Relaxed structures: TeAsCl

In a sheet of TeAsCl, one Cl atom in 12 was replaced by O or S. All runs used one cell of 36 atoms, in which the atoms and the in-plane lattice relaxed.

O substituting for Cl in a sheet of TeAsCl, 1 in 12, spin-polarized, relaxed in PBEsol:
36
Lattice="-11.527 6.5787 0 -0.0654 -13.2708 0 0 0 16.312" pbc="T T F"
Cl -7.837 -8.778 6.584
Cl -3.888 -8.788 6.563
Cl -2.017 -5.488 6.577
Cl -11.539 -2.374 6.575
Cl -7.639 -2.371 6.649
Cl -3.973 -2.294 6.608
Cl -0.062 -2.211 6.561
Cl -9.562 1.037 6.563
Cl -5.766 1.021 6.571
Cl -1.931 1.05 6.556
Cl -5.883 -5.452 6.658
O -9.252 -5.372 7.291
As -1.943 -9.969 8.039
As -5.866 -9.898 8.069
As -3.907 -6.667 8.148
As -7.975 -6.431 8.123
As -9.543 -3.713 8.1
As -1.965 -3.401 8.082
As -11.5 -0.134 8.071
As -7.727 -0.051 8.136
As -3.924 -0.003 8.073
As -0.079 -0.048 8.13
As -9.612 3.301 8.05
As -5.798 -3.347 8.2
Te -3.93 -11.033 9.66
Te -1.919 -7.775 9.682
Te -9.642 -1.127 9.742
Te -1.948 -1.116 9.688
Te -11.522 2.113 9.667
Te -7.693 2.216 9.68
Te -0.1 -11.099 9.753
Te -5.778 -7.803 9.758
Te -3.821 -4.456 9.794
Te -5.769 -1.079 9.783
Te -9.675 5.458 9.766
Te -7.66 -4.412 9.965

S substituting for Cl in a sheet of TeAsCl, 1 in 12, relaxed in PBEsol:
36
Lattice="-11.5407 6.663 0 0 -13.3261 0 0 0 16.312" pbc="T T F"
Cl -1.827 -12.213 6.613
Cl -3.813 -8.904 6.597
Cl -7.744 -8.802 6.613
Cl -1.923 -5.553 6.617
Cl -5.867 -5.55 6.613
Cl -11.495 -2.306 6.613
Cl -7.74 -2.306 6.613
Cl -3.881 -2.241 6.597
Cl -9.617 1.15 6.597
Cl -5.77 1.111 6.617
Cl -11.49 4.524 6.613
S -9.617 -5.553 6.843
As -5.762 -9.974 8.135
As -1.9 -10.008 8.097
As -3.86 -6.68 8.135
As -11.429 -6.599 8.149
As -7.805 -6.599 8.149
As -9.617 -3.46 8.149
As -5.794 -3.345 8.097
As -1.932 -3.311 8.135
As -11.519 -0.003 8.135
As -7.715 -0.003 8.135
As -3.834 -0.017 8.135
As -9.617 3.358 8.097
Te -1.92 -7.773 9.722
Te -3.848 -4.445 9.722
Te -0.002 -4.439 9.722
Te -5.774 -1.11 9.722
Te -7.692 2.224 9.722
Te -3.846 2.218 9.722
Te -0.029 -11.088 9.818
Te -5.728 -7.798 9.77
Te -7.665 -4.425 9.818
Te -9.617 -1.062 9.77
Te -1.965 -1.135 9.77
Te -9.617 5.519 9.818
